W2Pt2AlCu (P21/m)

This crystal was derived from WPtCu (P4/nmm) by making a 2 + 2 superlattice of Cu and Al (100) planes (on the ordered crystal's own axes).

We optimised the atoms and lattice with plane-wave r2SCAN in VASP, keeping the symmetry. For comparison we relaxed it with the machine-learned potential MACE-MPA-0.

Computing times, on virtual CPUs of a shared Intel Xeon server
Method | k-points | One run
r2SCAN (VASP) | 12×6×3 | not given
r2SCAN (GPAW) | 12×6×3 | 6 min on 8 CPUs
MN15-L (VASP) | 12×6×3 | not given
MACE-MPA-0 | n/a | under 1 s on 1 CPU
One run is the wall time to compute the 12-atom cell from scratch, at fixed geometry with those k-points, plus any analysis of its bands, orbitals and charges, which differs between methods.

The density of states is a broadened average over interpolated bands, and can be 20% or more from the value at the Fermi level itself.

Method | Formation energy (eV/atom) | Volume per atom (Å³) | Bulk modulus (GPa) | Density of states within 0.4 eV of E_F (states/eV per atom)
r2SCAN | −0.282 | 14.69 | n/a | 0.50
MACE-MPA-0 | −0.310 | 14.94 | 198 | n/a

It has no band gap in r2SCAN, and the states at the Fermi level are mainly W d and Pt d. The force field EAM disagrees on the bulk modulus, giving 138 GPa.

At 0 K, MACE-MPA-0 finds no imaginary vibration in a supercell of 24 atoms.

Monoclinic, P21/m (No. 11), with a = 5.463 Å, b = 2.747 Å, c = 11.747 Å, β = 90.9°
Al 2e (0.369, 1/4, 0.5860)
Cu 2e (0.139, 3/4, 0.4322)
W 2e (0.622, 3/4, 0.0961), 2e (0.119, 3/4, 0.0930)
Pt 2e (0.375, 1/4, 0.2617), 2e (0.879, 1/4, 0.2658)